Relaxed structures from a DFT study of Ir on B's site in BN (P63/mmc)

They can include metastable forms and reference structures, such as a clean host or a free molecule. Learned potentials proposed many of the starting structures, and made any amorphous part.

A periodic cell (B47IrN48, charge -2, atomic moments summing to 1.5 μB), relaxed in r2SCAN+rVV10:
96
Lattice="3.7508 -6.4965 6.5286 -7.5016 0 6.5286 -5.001 -8.662 0" pbc="T T T"
N -3.611 -7.974 1.512
N 0.01 -1.443 1.528
B -3.724 -9.37 1.57
N -3.744 -3.63 1.618
B -2.503 -2.913 1.626
B 0.007 -2.883 1.602
N -2.51 -1.474 1.631
B -1.26 -0.713 1.556
B -2.438 -7.248 1.744
B -1.237 -5.069 1.742
N -1.236 -3.622 1.657
N -2.457 -5.794 1.881
B -3.765 -5.084 1.875
N -4.99 -5.606 2.558
B -4.976 -5.786 4.212
N -4.975 -7.24 4.64
N -3.712 -5.051 4.685
N -6.233 -5.048 4.692
B -6.207 -7.937 4.769
B -3.742 -7.935 4.76
N -7.47 -7.218 4.815
N -2.475 -7.218 4.808
B -7.459 -5.765 4.802
B -2.486 -5.767 4.799
B -6.222 -3.63 4.802
B -3.72 -3.632 4.804
N -4.97 -2.892 4.807
B -3.721 -12.261 4.936
N -4.975 -11.549 4.92
N -2.486 -11.536 4.937
B -7.47 -10.108 4.906
B -4.975 -10.103 4.887
B -2.481 -10.102 4.913
N -8.722 -9.385 4.904
N -6.225 -9.387 4.888
N -3.728 -9.383 4.869
N -1.223 -9.379 4.927
B -8.713 -7.936 4.888
B -1.233 -7.936 4.889
N 0.027 -7.215 4.925
B 0.024 -5.77 4.934
N -1.222 -5.052 4.922
N 1.278 -5.05 4.947
B -1.224 -3.61 4.919
N -2.472 -2.889 4.914
B -4.966 -1.456 4.882
B -1.221 -12.237 5.202
Ir -1.237 -13.129 7.263
N -2.619 -14.475 8.036
N -2.497 -10.133 8.134
B -3.735 -9.422 8.134
B -1.246 -9.417 8.129
N -3.744 -7.97 8.107
N -1.257 -7.97 8.122
B -4.985 -7.242 8.136
B -2.5 -7.249 8.125
N -6.255 -12.302 8.236
B -7.494 -11.578 8.208
N -9.977 -10.132 8.204
N -7.481 -10.136 8.213
N -4.992 -10.137 8.206
B -8.727 -9.409 8.234
B -6.231 -9.414 8.196
N -6.223 -7.968 8.18
B -0.008 -7.25 8.182
B -7.463 -7.239 8.236
N -7.479 -5.793 8.213
N -4.996 -5.797 8.153
N -2.516 -5.804 8.167
B -6.242 -5.066 8.163
B -3.754 -5.076 8.155
B -1.271 -5.084 8.235
N -6.242 -3.621 8.155
N -3.744 -3.635 8.184
B -4.989 -2.903 8.183
B -3.793 -13.755 8.267
B -4.993 -11.584 8.287
N -8.686 -7.97 8.297
N -0.048 -5.812 8.278
N -3.773 -12.303 8.411
B -2.465 -11.59 8.398
N -4.969 -11.543 11.441
B -4.97 -10.103 11.441
N -6.22 -9.376 11.444
N -3.72 -9.381 11.43
B -7.452 -14.448 11.521
N -6.217 -13.711 11.464
B -6.219 -12.259 11.469
N -7.457 -11.533 11.479
B -7.471 -10.101 11.464
B -6.227 -7.938 11.458
B -3.719 -7.944 11.461
N -4.973 -7.219 11.471
N -2.466 -7.223 11.451
B -4.985 -5.783 11.53
N -8.719 -13.732 11.619

A periodic cell (B47IrN48), relaxed in r2SCAN+rVV10:
96
Lattice="3.7508 -6.4965 6.5286 -7.5016 0 6.5286 -5.001 -8.662 0" pbc="T T T"
N -3.622 -7.961 1.179
N -0.001 -1.433 1.378
B -1.26 -0.711 1.376
B -0.001 -2.873 1.545
B -2.469 -7.225 1.564
N -2.5 -1.44 1.624
N -2.496 -5.774 1.724
B -1.248 -5.05 1.684
N -1.245 -3.603 1.661
B -2.492 -2.876 1.726
B -3.741 -5.039 1.926
N -3.737 -3.594 1.884
N -4.999 -5.72 2.064
B -3.765 -12.278 4.848
N 1.24 -5.059 4.766
N -2.507 -11.562 4.924
N -5.002 -11.549 4.893
B -7.497 -10.103 4.919
B -5.001 -10.103 4.927
N -8.747 -9.383 4.882
N -6.247 -9.381 4.927
B -8.742 -7.942 4.851
B -6.245 -7.936 4.94
N -7.497 -7.217 4.909
N -0.005 -7.222 4.897
B -7.496 -5.775 4.927
B -0.008 -5.779 4.857
N -1.251 -5.052 4.919
B -6.25 -3.609 4.94
B -1.253 -3.608 4.917
N -4.999 -2.887 4.943
N -2.498 -2.884 4.947
B -4.994 -1.449 4.87
B -2.505 -10.106 4.965
N -3.749 -9.385 4.956
N -1.252 -9.391 4.984
B -3.752 -7.937 4.972
B -1.255 -7.942 4.954
N -4.998 -7.217 4.988
N -2.5 -7.218 4.968
B -4.999 -5.775 4.966
B -2.502 -5.774 4.96
N -6.25 -5.05 4.965
N -3.748 -5.05 4.985
B -3.748 -3.607 4.963
Ir -1.254 -13.28 6.928
N -2.631 -14.462 7.7
B -11.244 -9.371 7.898
B -3.785 -13.727 8.077
N -10.002 -10.108 8.117
N -6.255 -3.608 8.119
B -5.005 -2.887 8.138
N -6.257 -12.283 8.199
N -3.754 -12.279 8.243
B -7.504 -11.561 8.19
B -5.003 -11.561 8.234
N -7.501 -10.12 8.206
B -8.749 -9.394 8.179
B -6.253 -9.396 8.224
N -8.732 -7.953 8.228
N -6.249 -7.952 8.214
N -3.757 -7.949 8.22
B -7.494 -7.225 8.219
B -5.004 -7.227 8.193
B -2.506 -7.231 8.223
B -0.006 -7.229 8.201
N -7.502 -5.779 8.181
N -5.008 -5.782 8.17
N -2.513 -5.787 8.198
N -0.026 -5.789 8.209
B -6.256 -5.054 8.156
B -3.759 -5.061 8.175
B -1.265 -5.065 8.212
N -3.757 -3.617 8.18
N -5.005 -10.117 8.255
B -3.758 -9.389 8.29
N -1.257 -7.951 8.259
B -2.506 -11.544 8.449
N -2.512 -10.1 8.409
B -1.251 -9.387 8.372
N -8.753 -13.754 11.224
B -7.48 -14.465 11.267
N -6.243 -13.72 11.308
B -3.753 -7.95 11.344
N -5.009 -7.236 11.302
N -2.496 -7.234 11.308
B -5.026 -5.804 11.26
B -8.754 -12.29 11.407
B -6.239 -12.28 11.394
N -5 -11.552 11.442
B -5.003 -10.109 11.448
N -3.753 -9.388 11.429
B -6.261 -7.949 11.399
N -7.498 -11.564 11.465
B -7.504 -10.11 11.495
N -6.257 -9.391 11.462

A periodic cell (B47IrN48, charge +2), relaxed in HSE06:
96
Lattice="3.7508 -6.4965 6.5286 -7.5016 0 6.5286 -5.001 -8.662 0" pbc="T T T"
N -3.639 -8.005 1.475
B -3.725 -9.444 1.617
B -2.435 -7.211 1.621
N -2.493 -5.773 1.621
B -3.714 -5.012 1.636
N 0.002 -1.451 1.617
B -1.268 -0.774 1.633
B -1.233 -5.05 1.667
N -3.747 -3.595 1.739
N -1.248 -3.611 1.69
B -2.495 -2.891 1.736
B 0.005 -2.904 1.663
N -2.511 -1.455 1.737
B -3.765 -12.263 4.846
N -2.504 -11.543 4.835
N 1.243 -5.052 4.838
N -5 -11.549 4.886
B -7.495 -10.11 4.915
B -5.002 -10.102 4.896
B -2.506 -10.087 4.868
N -8.748 -9.386 4.899
N -6.249 -9.384 4.903
N -3.752 -9.38 4.885
N -1.251 -9.382 4.887
B -8.732 -7.948 4.872
B -6.245 -7.941 4.898
B -3.753 -7.935 4.9
B -1.257 -7.936 4.901
N -7.497 -7.219 4.884
N -5 -7.217 4.894
N -2.502 -7.218 4.905
N -0.002 -7.218 4.891
B -7.496 -5.776 4.888
B -5 -5.776 4.908
B -2.506 -5.776 4.915
B -0.019 -5.779 4.876
N -6.251 -5.053 4.899
N -3.751 -5.054 4.918
N -1.254 -5.053 4.905
B -6.248 -3.614 4.901
B -3.747 -3.614 4.924
B -1.254 -3.61 4.909
N -4.999 -2.891 4.912
N -2.499 -2.889 4.926
B -4.985 -1.458 4.886
Ir -1.246 -13.717 7.021
N -2.61 -14.496 8.003
N -1.253 -12.146 8.003
B -3.814 -13.702 8.143
N -3.761 -12.265 8.126
B -2.542 -11.5 8.145
N -6.256 -12.271 8.186
B -7.502 -11.55 8.186
B -5.019 -11.538 8.169
N -9.984 -10.128 8.221
N -7.497 -10.108 8.189
N -5.003 -10.101 8.183
N -2.513 -10.082 8.234
B -8.736 -9.393 8.207
B -6.25 -9.382 8.184
B -3.764 -9.366 8.207
B -1.254 -9.373 8.247
N -8.724 -7.945 8.222
N -6.242 -7.941 8.192
N -3.753 -7.931 8.202
N -1.254 -7.938 8.239
B -7.478 -7.218 8.205
B -5 -7.215 8.189
B -2.505 -7.218 8.211
B -0.012 -7.221 8.245
N -7.497 -5.776 8.195
N -5.003 -5.774 8.2
N -2.51 -5.776 8.215
N -0.027 -5.776 8.233
B -6.249 -5.055 8.189
B -3.754 -5.057 8.186
B -1.272 -5.049 8.209
N -6.248 -3.613 8.192
N -3.746 -3.618 8.206
B -4.992 -2.907 8.204
B -7.445 -14.47 11.342
B -8.753 -12.207 11.338
B -5.057 -5.806 11.339
N -6.243 -13.716 11.366
B -6.238 -12.265 11.369
N -7.498 -11.544 11.363
N -5.001 -11.549 11.402
B -7.503 -10.089 11.395
B -5.002 -10.106 11.408
N -6.252 -9.383 11.411
N -3.751 -9.384 11.412
B -3.751 -7.955 11.377
B -6.266 -7.947 11.397
N -5.004 -7.224 11.366
N -2.496 -7.225 11.376
N -8.752 -13.715 11.474

A periodic cell (B47IrN48, charge +1, net moment 1 μB), relaxed in HSE06:
96
Lattice="3.7508 -6.4965 6.5286 -7.5016 0 6.5286 -5.001 -8.662 0" pbc="T T T"
B -2.505 -2.896 1.529
B -1.271 -0.762 1.456
N -3.754 -3.599 1.579
N -1.253 -3.613 1.59
B -0.002 -2.895 1.592
N -0.002 -1.447 1.587
B -3.724 -9.424 1.662
B -1.253 -5.054 1.657
B -3.741 -5.027 1.745
B -2.469 -7.22 1.754
N -2.505 -5.777 1.753
N -3.649 -8.018 1.911
N -5.02 -5.643 1.921
Ir -5.19 -7.33 2.782
B -3.748 -12.274 4.887
N -2.499 -11.553 4.898
N -5 -11.547 4.901
B -7.512 -10.109 4.893
B -4.993 -10.114 4.948
B -2.488 -10.116 4.926
N -8.752 -9.382 4.871
N -6.249 -9.382 4.933
N -1.247 -9.386 4.899
B -8.765 -7.943 4.893
B -1.238 -7.945 4.912
N -7.501 -7.216 4.939
N 0.002 -7.218 4.868
B 0.001 -5.775 4.876
N 1.249 -5.052 4.867
N -1.251 -5.05 4.898
B -6.255 -3.595 4.92
B -3.751 -3.597 4.921
B -1.25 -3.608 4.895
N -5.002 -2.884 4.897
N -2.5 -2.883 4.889
B -5.007 -1.44 4.871
N -3.744 -9.389 4.975
B -6.28 -7.955 5.009
B -3.709 -7.957 5.007
N -4.988 -7.21 4.964
N -2.49 -7.217 4.972
B -7.507 -5.763 4.953
B -2.493 -5.769 4.954
B -4.996 -5.73 5.011
N -6.253 -5.044 4.979
N -3.746 -5.043 4.978
N -2.593 -14.484 7.983
B -3.803 -13.704 7.997
N 1.233 -7.957 7.97
B -0.013 -7.218 7.999
N -0.031 -5.771 7.986
N -6.256 -12.266 8.106
N -3.758 -12.263 8.13
B -7.503 -11.546 8.122
B -5.011 -11.54 8.122
N -9.984 -10.126 8.097
N -7.497 -10.104 8.128
N -5.003 -10.098 8.13
N -2.514 -10.075 8.1
B -8.742 -9.387 8.129
B -6.251 -9.381 8.135
B -3.761 -9.364 8.109
B -1.254 -9.371 8.095
N -8.734 -7.942 8.146
N -6.247 -7.937 8.126
N -3.757 -7.926 8.113
N -1.257 -7.933 8.068
B -7.492 -7.214 8.148
B -5.003 -7.207 8.14
B -2.505 -7.21 8.101
N -5.006 -5.768 8.14
N -2.51 -5.771 8.111
B -3.755 -5.051 8.133
B -1.271 -5.045 8.07
N -6.254 -3.61 8.14
N -3.748 -3.612 8.124
B -4.995 -2.901 8.114
B -2.524 -11.502 8.202
N -7.505 -5.772 8.165
B -6.256 -5.05 8.152
B -7.507 -14.437 11.392
N -8.753 -13.716 11.39
N -6.253 -13.716 11.408
B -8.75 -12.276 11.408
B -6.254 -12.272 11.415
N -7.5 -11.553 11.409
N -4.999 -11.55 11.433
B -7.498 -10.111 11.406
B -5.003 -10.104 11.409
N -6.251 -9.386 11.388
N -3.753 -9.382 11.408
B -6.25 -7.942 11.383
B -3.754 -7.938 11.386
N -5.002 -7.219 11.377
N -2.502 -7.218 11.388
B -5.001 -5.775 11.389

A periodic cell (B47IrN48), relaxed in HSE06:
96
Lattice="3.7508 -6.4965 6.5286 -7.5016 0 6.5286 -5.001 -8.662 0" pbc="T T T"
B -1.265 -0.74 1.357
B -2.507 -2.9 1.546
N -3.754 -3.61 1.639
N -1.253 -3.616 1.608
B -0.001 -2.887 1.591
N 0 -1.445 1.561
B -3.725 -9.406 1.706
B -1.262 -5.059 1.71
B -2.502 -7.233 1.88
N -2.509 -5.779 1.863
B -3.766 -5.047 1.871
N -3.667 -8.036 2.068
N -5.041 -5.651 2.074
Ir -5.349 -7.414 2.818
B -7.5 -10.101 4.836
N -8.747 -9.379 4.823
B -8.754 -7.938 4.834
N 1.249 -5.055 4.841
B -3.748 -12.276 4.871
N -2.5 -11.554 4.888
N -4.998 -11.549 4.881
B -4.989 -10.112 4.916
B -2.495 -10.114 4.932
N -6.237 -9.378 4.851
N -1.248 -9.388 4.909
B -6.238 -7.93 4.901
B -1.242 -7.945 4.918
N -7.492 -7.207 4.857
N 0.001 -7.221 4.861
B -7.503 -5.76 4.926
B 0 -5.776 4.863
N -1.248 -5.048 4.893
B -6.253 -3.6 4.924
B -3.749 -3.596 4.917
B -1.249 -3.606 4.877
N -5.001 -2.881 4.897
N -2.497 -2.878 4.867
B -5.003 -1.439 4.852
N -3.743 -9.387 4.985
B -3.715 -7.945 5.016
N -4.966 -7.195 5.049
N -2.485 -7.213 4.988
B -2.492 -5.768 4.959
B -4.988 -5.738 5.022
N -6.251 -5.042 4.993
N -3.739 -5.036 4.993
N -2.56 -14.474 7.759
B -3.766 -13.716 7.888
N 1.241 -7.963 7.93
N -0.016 -5.769 7.931
B 0 -7.217 7.964
B -1.253 -5.045 8.041
N -6.244 -12.263 8.077
N -3.746 -12.268 8.089
B -7.491 -11.542 8.105
B -4.991 -11.543 8.096
N -9.979 -10.119 8.107
N -7.488 -10.1 8.124
N -4.994 -10.097 8.124
N -2.504 -10.075 8.115
B -6.241 -9.376 8.134
B -3.748 -9.364 8.11
B -1.245 -9.373 8.122
N -6.245 -7.931 8.14
N -3.748 -7.923 8.119
N -1.246 -7.931 8.068
B -4.997 -7.205 8.143
B -2.493 -7.207 8.098
N -4.999 -5.764 8.145
N -2.499 -5.766 8.102
B -3.746 -5.046 8.126
N -6.248 -3.606 8.144
N -3.739 -3.607 8.113
B -4.99 -2.891 8.111
B -2.505 -11.512 8.243
B -8.739 -9.381 8.151
N -8.746 -7.939 8.204
B -7.5 -7.215 8.18
N -7.503 -5.772 8.195
B -6.253 -5.046 8.162
B -7.506 -14.438 11.368
N -8.752 -13.719 11.356
N -6.25 -13.717 11.375
B -8.753 -12.28 11.394
B -6.255 -12.274 11.399
N -7.503 -11.555 11.402
N -5.002 -11.549 11.423
B -7.503 -10.113 11.409
B -5.005 -10.105 11.407
N -6.254 -9.388 11.386
N -3.754 -9.384 11.405
B -6.252 -7.944 11.374
B -3.754 -7.941 11.373
N -5.003 -7.223 11.355
N -2.501 -7.219 11.369
B -5.001 -5.778 11.375

A periodic cell (B47IrN48, charge -1, net moment 1 μB), relaxed in HSE06:
96
Lattice="3.7508 -6.4965 6.5286 -7.5016 0 6.5286 -5.001 -8.662 0" pbc="T T T"
N -3.626 -7.992 1.408
N 0.002 -1.437 1.426
B -1.254 -0.696 1.378
B -3.722 -9.383 1.483
N -1.25 -3.605 1.648
B -0.003 -2.873 1.559
N -2.499 -1.434 1.603
B -2.473 -7.248 1.663
B -1.256 -5.054 1.691
B -2.495 -2.871 1.694
N -2.496 -5.777 1.762
N -3.739 -3.586 1.823
B -3.752 -5.035 1.915
N -5.005 -5.697 2.061
B -3.759 -12.265 4.774
N -5.007 -11.544 4.824
N -2.524 -11.537 4.77
B -2.509 -10.107 4.847
B 0 -5.776 4.848
N 1.243 -5.055 4.765
B -7.496 -10.103 4.896
B -5.001 -10.1 4.851
N -8.747 -9.386 4.895
N -6.249 -9.379 4.883
N -3.753 -9.377 4.858
N -1.25 -9.39 4.925
B -8.745 -7.941 4.881
B -6.244 -7.936 4.901
B -3.751 -7.936 4.895
B -1.25 -7.946 4.911
N -7.496 -7.218 4.903
N -4.997 -7.217 4.933
N -2.496 -7.218 4.915
N 0.001 -7.222 4.889
B -7.496 -5.777 4.914
B -4.996 -5.776 4.909
B -2.496 -5.776 4.916
N -6.248 -5.053 4.935
N -3.744 -5.052 4.94
N -1.247 -5.051 4.89
B -6.248 -3.614 4.923
B -3.745 -3.611 4.93
B -1.249 -3.607 4.875
N -4.996 -2.891 4.927
N -2.497 -2.885 4.914
B -4.994 -1.451 4.895
Ir -1.216 -13.283 6.936
N -2.625 -14.454 7.665
B -3.78 -13.723 8.041
N -6.256 -3.613 8.131
N -6.258 -12.285 8.192
N -3.763 -12.278 8.218
B -7.502 -11.566 8.19
B -5 -11.564 8.212
N -9.984 -10.134 8.17
N -7.494 -10.125 8.207
N -5.003 -10.116 8.214
B -8.743 -9.402 8.213
B -6.249 -9.399 8.207
B -3.756 -9.387 8.219
N -6.243 -7.953 8.198
N -3.756 -7.945 8.184
N -1.256 -7.946 8.215
B -7.488 -7.229 8.224
B -5.003 -7.226 8.177
B -2.505 -7.229 8.193
B -0.005 -7.224 8.172
N -7.503 -5.781 8.186
N -5.009 -5.783 8.165
N -2.513 -5.789 8.187
N -0.027 -5.786 8.185
B -6.26 -5.055 8.16
B -3.758 -5.066 8.171
B -1.264 -5.065 8.2
N -3.75 -3.628 8.175
B -4.998 -2.902 8.165
B -2.495 -11.543 8.348
N -2.512 -10.092 8.286
B -1.252 -9.385 8.291
N -8.714 -7.96 8.264
N -8.755 -13.755 11.277
N -5.005 -7.238 11.339
B -5.02 -5.8 11.309
B -7.492 -14.46 11.378
N -6.242 -13.722 11.384
B -6.248 -12.279 11.447
N -4.999 -11.555 11.45
B -5.001 -10.113 11.449
N -3.75 -9.392 11.429
B -6.256 -7.953 11.405
B -3.749 -7.952 11.385
N -2.495 -7.237 11.377
B -8.791 -12.288 11.518
N -7.501 -11.565 11.518
B -7.505 -10.119 11.487
N -6.254 -9.395 11.455

A periodic cell (B47IrN48, charge -2), relaxed in HSE06:
96
Lattice="3.7508 -6.4965 6.5286 -7.5016 0 6.5286 -5.001 -8.662 0" pbc="T T T"
N -3.644 -7.953 1.374
B -3.745 -9.368 1.525
N -3.76 -3.643 1.549
B -2.446 -7.234 1.628
N -1.239 -3.631 1.633
B -2.518 -2.937 1.6
B 0.006 -2.895 1.601
N 0.006 -1.457 1.554
B -3.815 -5.13 1.715
B -1.246 -5.078 1.692
N -2.518 -1.498 1.654
B -1.272 -0.75 1.658
N -6.334 -8.026 1.758
N -2.469 -5.803 1.77
N -4.988 -5.62 2.544
B -4.967 -5.788 4.193
N -4.974 -7.24 4.634
N -6.234 -5.046 4.663
N -3.708 -5.049 4.659
B -6.208 -7.937 4.755
B -3.743 -7.938 4.762
N -7.473 -7.216 4.809
N -2.477 -7.219 4.794
B -7.461 -5.763 4.788
B -2.485 -5.768 4.773
B -6.224 -3.626 4.786
B -3.719 -3.631 4.778
N -4.971 -2.891 4.794
N -4.973 -11.548 4.934
B -7.473 -10.107 4.89
B -4.976 -10.103 4.899
N -8.725 -9.383 4.89
N -6.226 -9.387 4.885
N -3.727 -9.385 4.891
N -1.226 -9.378 4.939
B -8.718 -7.933 4.882
B -1.235 -7.939 4.882
N 0.024 -7.214 4.915
B 0.024 -5.769 4.94
N -1.223 -5.051 4.902
B -1.223 -3.609 4.904
N -2.472 -2.888 4.888
B -4.968 -1.455 4.869
B -3.715 -12.258 5.011
B -2.48 -10.109 4.977
N 1.277 -5.051 5.002
N -2.481 -11.539 5.095
B -1.175 -12.235 5.377
Ir -1.317 -13.194 7.312
B -1.236 -9.409 8.149
N -3.741 -7.957 8.133
N -1.252 -7.962 8.142
B -4.983 -7.233 8.145
B -2.492 -7.239 8.146
N -6.239 -3.623 8.149
N -6.236 -12.295 8.203
B -7.484 -11.572 8.185
N -9.984 -10.116 8.163
N -7.479 -10.131 8.178
N -4.985 -10.131 8.204
N -2.499 -10.112 8.234
B -8.728 -9.404 8.179
B -6.231 -9.408 8.179
B -3.738 -9.402 8.175
N -8.698 -7.968 8.209
N -6.221 -7.963 8.169
B 0 -7.251 8.191
B -7.467 -7.237 8.193
N -7.479 -5.794 8.184
N -4.989 -5.79 8.158
N -2.503 -5.794 8.168
B -6.239 -5.066 8.157
B -3.745 -5.067 8.155
B -1.253 -5.079 8.214
N -3.738 -3.625 8.169
B -4.991 -2.896 8.165
B -4.978 -11.578 8.258
N -0.029 -5.807 8.261
B -3.76 -13.778 8.351
N -3.735 -12.296 8.404
B -2.483 -11.526 8.556
N -4.967 -11.539 11.411
B -4.972 -10.1 11.418
N -6.22 -9.373 11.416
N -3.72 -9.379 11.417
N -2.467 -7.223 11.448
N -6.221 -13.709 11.469
B -6.222 -12.25 11.454
N -7.449 -11.527 11.47
B -7.47 -10.105 11.454
B -6.229 -7.937 11.451
B -3.721 -7.942 11.462
N -4.974 -7.219 11.485
B -7.454 -14.447 11.552
B -4.98 -5.782 11.585
N -8.717 -13.737 11.702

A periodic cell (B47IrN48, charge -3, net moment 1 μB), relaxed in HSE06:
96
Lattice="3.7508 -6.4965 6.5286 -7.5016 0 6.5286 -5.001 -8.662 0" pbc="T T T"
N -3.751 -3.635 1.541
B -3.725 -9.367 1.608
N -3.621 -7.975 1.555
N -1.237 -3.622 1.649
B -2.518 -2.926 1.604
B 0.003 -2.883 1.622
N -2.52 -1.486 1.643
N 0.009 -1.448 1.584
B -1.271 -0.726 1.634
N -6.361 -8.002 1.662
B -2.438 -7.243 1.727
B -3.805 -5.129 1.726
B -1.241 -5.072 1.73
N -2.45 -5.797 1.847
N -4.989 -5.583 2.564
B -4.976 -5.78 4.159
N -4.978 -7.239 4.612
B -6.208 -7.938 4.744
B -3.746 -7.937 4.73
N -3.71 -5.053 4.665
N -6.234 -5.05 4.68
N -3.732 -9.384 4.844
N -7.474 -7.22 4.809
N -2.477 -7.221 4.786
B -7.46 -5.765 4.785
B -2.486 -5.769 4.771
B -6.223 -3.634 4.79
B -3.718 -3.637 4.781
N -4.97 -2.894 4.8
N -4.974 -11.551 4.908
B -7.471 -10.111 4.89
B -4.975 -10.107 4.868
B -2.483 -10.11 4.91
N -8.723 -9.387 4.902
N -6.227 -9.389 4.87
N -1.224 -9.379 4.909
B -8.718 -7.935 4.895
B -1.234 -7.941 4.872
N 0.027 -7.216 4.918
B 0.028 -5.771 4.94
N -1.221 -5.054 4.907
B -1.221 -3.612 4.901
N -2.471 -2.892 4.894
B -4.968 -1.458 4.886
B -3.709 -12.255 4.962
N -2.484 -11.532 4.977
N 1.278 -5.051 4.988
B -1.204 -12.212 5.397
Ir -1.277 -13.125 7.333
N -2.497 -10.126 8.097
B -3.727 -9.42 8.124
B -1.245 -9.42 8.08
N -3.741 -7.964 8.107
N -1.258 -7.965 8.104
B -4.979 -7.237 8.136
B -2.497 -7.244 8.117
N -6.255 -12.298 8.226
B -7.49 -11.573 8.202
N -9.972 -10.13 8.204
N -7.477 -10.131 8.199
N -4.989 -10.132 8.198
B -8.723 -9.405 8.219
B -6.225 -9.41 8.187
N -6.217 -7.963 8.171
B -0.01 -7.25 8.175
B -7.458 -7.235 8.217
N -7.473 -5.79 8.207
N -4.992 -5.791 8.156
N -2.515 -5.798 8.161
B -6.239 -5.061 8.166
B -3.75 -5.07 8.154
B -1.269 -5.079 8.223
N -6.239 -3.619 8.165
N -3.741 -3.63 8.176
B -4.987 -2.9 8.188
B -3.788 -13.76 8.316
B -4.988 -11.584 8.289
B -2.446 -11.605 8.34
N -8.68 -7.968 8.26
N -0.051 -5.811 8.265
N -3.78 -12.302 8.428
N -4.968 -11.543 11.424
B -7.468 -10.107 11.447
B -4.97 -10.104 11.425
N -6.216 -9.373 11.419
N -3.718 -9.382 11.425
N -6.219 -13.711 11.496
B -6.227 -12.251 11.473
N -7.45 -11.526 11.477
B -6.224 -7.938 11.457
B -3.719 -7.945 11.481
N -4.971 -7.218 11.5
N -2.466 -7.223 11.478
B -7.457 -14.443 11.587
B -4.978 -5.778 11.599
N -8.719 -13.732 11.724

A periodic cell (B47IrN48, charge -4), relaxed in HSE06:
96
Lattice="3.7508 -6.4965 6.5286 -7.5016 0 6.5286 -5.001 -8.662 0" pbc="T T T"
N -3.749 -3.628 1.513
B -3.708 -9.37 1.633
N -6.382 -8 1.646
N -3.595 -7.996 1.612
B -2.523 -2.924 1.603
B 0.001 -2.876 1.629
N 0.01 -1.444 1.596
B -1.279 -0.715 1.635
B -3.799 -5.139 1.681
B -1.238 -5.071 1.745
N -1.236 -3.618 1.654
N -2.527 -1.485 1.652
B -2.43 -7.25 1.755
N -2.432 -5.797 1.872
N -4.994 -5.552 2.556
B -4.979 -5.773 4.118
N -4.979 -7.241 4.58
B -6.208 -7.937 4.719
B -3.747 -7.939 4.699
N -3.708 -5.052 4.653
N -6.237 -5.048 4.667
N -3.733 -9.385 4.82
N -7.473 -7.221 4.801
N -2.476 -7.223 4.776
B -7.461 -5.765 4.771
B -2.486 -5.771 4.757
B -6.224 -3.636 4.786
B -3.718 -3.639 4.774
N -4.97 -2.894 4.8
N -4.976 -11.552 4.9
N -2.486 -11.531 4.946
B -7.471 -10.112 4.886
B -4.975 -10.107 4.851
B -2.484 -10.116 4.885
N -8.723 -9.388 4.909
N -6.227 -9.39 4.855
N -1.224 -9.379 4.896
B -8.719 -7.933 4.901
B -1.233 -7.944 4.867
N 0.028 -7.218 4.927
B 0.033 -5.77 4.948
N -1.22 -5.056 4.909
B -1.22 -3.615 4.899
N -2.471 -2.893 4.891
B -4.97 -1.458 4.901
B -3.706 -12.255 4.957
N 1.277 -5.051 4.998
B 2.53 -5.771 5.118
B -1.222 -12.208 5.469
Ir -1.24 -13.08 7.344
N -2.505 -10.125 8.041
B -1.251 -9.425 8.045
B -3.724 -9.422 8.104
N -3.744 -7.961 8.103
N -1.265 -7.965 8.097
B -4.978 -7.235 8.135
B -2.501 -7.245 8.112
N -6.265 -12.299 8.231
B -7.492 -11.574 8.206
B -2.443 -11.64 8.215
N -9.959 -10.142 8.213
N -7.473 -10.132 8.2
N -4.993 -10.129 8.188
B -8.717 -9.406 8.229
B -6.222 -9.409 8.184
N -6.213 -7.961 8.168
B -0.017 -7.251 8.181
B -7.452 -7.233 8.223
N -7.466 -5.788 8.216
N -4.992 -5.79 8.156
N -2.52 -5.799 8.16
B -6.239 -5.059 8.171
B -3.752 -5.07 8.154
B -1.277 -5.079 8.228
N -6.239 -3.618 8.17
N -3.741 -3.634 8.175
B -4.984 -2.905 8.195
B -3.801 -13.757 8.304
B -4.993 -11.585 8.293
N -8.665 -7.97 8.275
N -0.066 -5.813 8.276
N -3.802 -12.303 8.422
N -4.969 -11.543 11.43
B -4.969 -10.106 11.434
N -6.215 -9.375 11.427
N -3.718 -9.382 11.435
N -6.216 -13.711 11.514
B -6.232 -12.251 11.491
N -7.456 -11.527 11.495
B -7.469 -10.114 11.451
B -6.221 -7.94 11.477
B -3.718 -7.945 11.51
N -4.97 -7.22 11.537
N -2.464 -7.224 11.512
B -7.462 -14.436 11.632
N -8.718 -13.734 11.746
